Relaxed structures: LuAu2In

In LuAu2In, every Lu atom was replaced by Y or Tb. Each began in the structure of LuAu2In, and the atoms and the lattice relaxed within its symmetry.

LuAu2In (Fm-3m), relaxed in LDA (GPAW):
{"group": "Fm-3m", "cell": {"a": 6.741}, "sites": [["Au", "8c", 0.25, 0.25, 0.25], ["In", "4a", 0, 0, 0], ["Lu", "4b", 0, 0, 0.5]]}

LuAu2In (Fm-3m), relaxed in vdW-DF-C09 (SIESTA):
{"group": "Fm-3m", "cell": {"a": 6.826}, "sites": [["Au", "8c", 0.25, 0.25, 0.25], ["In", "4a", 0, 0, 0], ["Lu", "4b", 0, 0, 0.5]]}

YAu2In (Fm-3m), relaxed in vdW-DF-C09 (SIESTA):
{"group": "Fm-3m", "cell": {"a": 6.899}, "sites": [["Au", "8c", 0.25, 0.25, 0.25], ["In", "4a", 0, 0, 0], ["Y", "4b", 0, 0, 0.5]]}

TbAu2In (Fm-3m), spin-polarized, relaxed in PBE (VASP):
{"group": "Fm-3m", "cell": {"a": 7.042}, "sites": [["Au", "8c", 0.25, 0.25, 0.25], ["In", "4a", 0, 0, 0], ["Tb", "4b", 0, 0, 0.5]]}
